Crystal record: SbGa3Se6 (P21/m)

SbGa3Se6 was built from SbAs3Se6 (P21/m) by replacing As by Ga.

r2SCAN+D3(BJ): meta-GGA DFT (VASP), gave the structure
G0W0@HSE06: many-body GW (VASP), at the r2SCAN+D3(BJ) geometry

Computing times, on virtual CPUs of a shared AMD EPYC server
Method | k-points | One run
r2SCAN+D3(BJ) (VASP) | 2×6×2 | not given
r2SCAN+D3(BJ) (GPAW) | 2×6×2 | 38 min on 8 CPUs
r2SCAN+rVV10 (VASP) | 2×6×2 | not given
TASK (GPAW) | 2×6×2 | 16 min on 8 CPUs
HSE06+D3(BJ) (VASP) | 1×3×1 | not given
N12-SX (VASP) | 1×3×1 | not given
G0W0@HSE06 (VASP) | 1×3×1 | not given
evGW@r2SCAN (VASP) | 1×3×1 | not given
One run is the wall time to compute the 20-atom cell from scratch, at fixed geometry with those k-points, plus any analysis of its bands, orbitals and charges, which differs between methods.

An atom moved by 1.5 Å as the cell relaxed, so its bonds may not be those that it was built with. The cell's proportions changed by 35% as it relaxed. A machine-learned potential finds that this structure, once disturbed, distorts and gains at least 21 meV per atom. The G0W0@HSE06 k-mesh misses a band edge, which was reached by a step of 0.36 eV along the r2SCAN+D3(BJ) bands. Spin-orbit coupling is left out of the properties listed below, though the crystal holds Sb.

data_SbGa3Se6
_symmetry_space_group_name_H-M 'P21/m'
_symmetry_Int_Tables_number 11
_cell_length_a 10.929
_cell_length_b 3.821
_cell_length_c 12.605
_cell_angle_alpha 90
_cell_angle_beta 108.33
_cell_angle_gamma 90
loop_
_atom_site_label
_atom_site_fract_x
_atom_site_fract_y
_atom_site_fract_z
Ga1 0.388 0.25 0.0304
Ga2 0.0025 0.25 0.3875
Ga3 0.2058 0.75 0.1775
Se1 0.1656 0.25 0.048
Se2 0.0433 0.75 0.2683
Se3 0.6303 0.25 0.0994
Se4 0.1468 0.25 0.5807
Se5 0.4354 0.75 0.2279
Se6 0.3533 0.25 0.4373
Sb1 0.5711 0.25 0.3943

Property | Method and value
Band gap (eV) | r2SCAN+D3(BJ) gives 1.01, G0W0@HSE06 gives 1.73
Formation energy (eV/atom) | r2SCAN+D3(BJ) gives −0.495
Volume per atom (Å³) | r2SCAN+D3(BJ) gives 24.98
Harmonic-mean electron mass (m_e) | r2SCAN+D3(BJ) gives 0.391

In r2SCAN+D3(BJ) the gap is indirect; the valence edge is mainly Se p; the conduction edge is mainly Ga s and Se p. evGW@r2SCAN tends to overestimate gaps. The self-consistent evGW@r2SCAN in the program VASP gives a band gap of 1.72 eV. Rev-vdW-DF2 in the program VASP disagrees on the band gap, giving 0.57 eV.

At 0 K, the machine-learned potential PET-OMat-S+D3(BJ) finds it unstable against strain.